Relaxed structures: AlBN2

Biaxial strain was applied to AlBN2 in the (001) plane. Positive strain is tensile. Indices refer to the conventional cell of the ordered crystal (Cm). The atoms and the rest of the lattice relaxed, so that the only stress is the imposed one.

AlBN2 (Cm), -1% biaxial strain in the (001) plane, relaxed in rev-vdW-DF2 (Quantum ESPRESSO):
{"group": "Cm", "cell": {"a": 5.617, "b": 2.695, "c": 4.863, "beta": 103.73}, "sites": [["Al", "2a", 0.4211, 0, 0.4719], ["B", "2a", 0.0151, 0, 0.0065], ["N", "2a", 0.0764, 0, 0.3241], ["N", "2a", 0.4901, 0, 0.8651]]}

AlBN2 (Cm), -1% biaxial strain in the (001) plane, relaxed in r2SCAN+rVV10 (VASP):
{"group": "Cm", "cell": {"a": 5.578, "b": 2.683, "c": 4.825, "beta": 103.52}, "sites": [["Al", "2a", 0.421, 0, 0.4716], ["B", "2a", 0.0154, 0, 0.0065], ["N", "2a", 0.0769, 0, 0.3252], ["N", "2a", 0.4894, 0, 0.8643]]}

AlBN2 (Cm), -1% biaxial strain in the (001) plane, relaxed in LDA (CP2K):
{"group": "Cm", "cell": {"a": 5.522, "b": 2.667, "c": 4.804, "beta": 103.67}, "sites": [["Al", "2a", 0.4215, 0, 0.4721], ["B", "2a", 0.0148, 0, 0.0061], ["N", "2a", 0.0758, 0, 0.3248], ["N", "2a", 0.4906, 0, 0.8645]]}

AlBN2 (Cm), -0.5% biaxial strain in the (001) plane, relaxed in rev-vdW-DF2 (Quantum ESPRESSO):
{"group": "Cm", "cell": {"a": 5.645, "b": 2.709, "c": 4.857, "beta": 103.77}, "sites": [["Al", "2a", 0.4212, 0, 0.4713], ["B", "2a", 0.0151, 0, 0.0065], ["N", "2a", 0.0764, 0, 0.3246], ["N", "2a", 0.49, 0, 0.8652]]}

AlBN2 (Cm), -0.5% biaxial strain in the (001) plane, relaxed in LDA (CP2K):
{"group": "Cm", "cell": {"a": 5.55, "b": 2.681, "c": 4.797, "beta": 103.68}, "sites": [["Al", "2a", 0.4216, 0, 0.4715], ["B", "2a", 0.0148, 0, 0.0061], ["N", "2a", 0.0759, 0, 0.3253], ["N", "2a", 0.4904, 0, 0.8647]]}

AlBN2 (Cm), +0.5% biaxial strain in the (001) plane, relaxed in rev-vdW-DF2 (Quantum ESPRESSO):
{"group": "Cm", "cell": {"a": 5.702, "b": 2.736, "c": 4.845, "beta": 103.85}, "sites": [["Al", "2a", 0.4214, 0, 0.4701], ["B", "2a", 0.0151, 0, 0.0064], ["N", "2a", 0.0764, 0, 0.3255], ["N", "2a", 0.4898, 0, 0.8655]]}

AlBN2 (Cm), +0.5% biaxial strain in the (001) plane, relaxed in LDA (VASP):
{"group": "Cm", "cell": {"a": 5.632, "b": 2.712, "c": 4.797, "beta": 103.76}, "sites": [["Al", "2a", 0.4211, 0, 0.4701], ["B", "2a", 0.0152, 0, 0.0061], ["N", "2a", 0.0767, 0, 0.3254], ["N", "2a", 0.4896, 0, 0.866]]}

AlBN2 (Cm), +1% biaxial strain in the (001) plane, relaxed in rev-vdW-DF2 (Quantum ESPRESSO):
{"group": "Cm", "cell": {"a": 5.731, "b": 2.75, "c": 4.839, "beta": 103.9}, "sites": [["Al", "2a", 0.4216, 0, 0.4696], ["B", "2a", 0.015, 0, 0.0064], ["N", "2a", 0.0764, 0, 0.326], ["N", "2a", 0.4897, 0, 0.8657]]}

AlBN2 (Cm), +1% biaxial strain in the (001) plane, relaxed in LDA (CP2K):
{"group": "Cm", "cell": {"a": 5.634, "b": 2.721, "c": 4.779, "beta": 103.75}, "sites": [["Al", "2a", 0.4219, 0, 0.4698], ["B", "2a", 0.0148, 0, 0.0059], ["N", "2a", 0.076, 0, 0.3266], ["N", "2a", 0.49, 0, 0.8653]]}

AlBN2 (Cm), +1% biaxial strain in the (001) plane, other dimensions held, relaxed in rev-vdW-DF2 (Quantum ESPRESSO):
{"group": "Cm", "cell": {"a": 5.731, "b": 2.75, "c": 4.854, "beta": 103.94}, "sites": [["Al", "2a", 0.4217, 0, 0.4699], ["B", "2a", 0.0149, 0, 0.0064], ["N", "2a", 0.0761, 0, 0.3256], ["N", "2a", 0.4899, 0, 0.8657]]}

AlBN2 (Cm), +1% biaxial strain in the (001) plane, other dimensions held, relaxed in LDA (CP2K):
{"group": "Cm", "cell": {"a": 5.634, "b": 2.721, "c": 4.794, "beta": 103.83}, "sites": [["Al", "2a", 0.4221, 0, 0.4701], ["B", "2a", 0.0147, 0, 0.0059], ["N", "2a", 0.0757, 0, 0.3263], ["N", "2a", 0.4903, 0, 0.8653]]}
